Relaxed structures: AlP

One point defect at a time was put into AlP: P-on-Al antisite; P vacancy; H interstitial. The perfect cell has 36 atoms. Its lattice was held, and the atoms relaxed.

A neutral P-on-Al antisite in AlP (P63mc), 36-atom cell, relaxed in PBEsol (VASP):
{"group": "R3m", "cell": {"a": 11.585, "c": 19.02}, "sites": [["Al", "3a", 0, 0, 0.2214], ["Al", "3a", 0, 0, 0.5569], ["Al", "9b", 0.2215, 0.1108, 0.3897], ["Al", "9b", 0.2219, 0.4439, 0.7201], ["Al", "9b", 0.222, 0.444, 0.3901], ["Al", "18c", 0.0006, 0.332, 0.2226], ["P", "3a", 0, 0, 0.01], ["P", "3a", 0, 0, 0.3467], ["P", "3a", 0, 0, 0.6823], ["P", "3a", 0, 0, 0.8864], ["P", "9b", 0.2201, 0.4401, 0.5154], ["P", "9b", 0.2215, 0.1107, 0.1788], ["P", "9b", 0.2219, 0.111, 0.5144], ["P", "18c", 0.0004, 0.3327, 0.3475]]}

A neutral H interstitial in AlP (P63mc), 36-atom cell, relaxed in PBEsol (VASP):
{"group": "R3m", "cell": {"a": 11.585, "c": 19.02}, "sites": [["Al", "3a", 0, 0, 0.2796], ["Al", "3a", 0, 0, 0.6152], ["Al", "3a", 0, 0, 0.9099], ["Al", "9b", 0.1041, 0.5521, 0.7822], ["Al", "9b", 0.1061, 0.553, 0.445], ["Al", "9b", 0.1108, 0.2216, 0.4466], ["Al", "18c", 0.0021, 0.3352, 0.28], ["H", "3a", 0, 0, 0.0098], ["P", "3a", 0, 0, 0.0872], ["P", "3a", 0, 0, 0.4047], ["P", "3a", 0, 0, 0.7418], ["P", "9b", 0.1024, 0.5512, 0.5696], ["P", "9b", 0.1102, 0.5551, 0.9062], ["P", "9b", 0.1105, 0.2211, 0.5719], ["P", "18c", 0.0014, 0.3345, 0.0711]]}
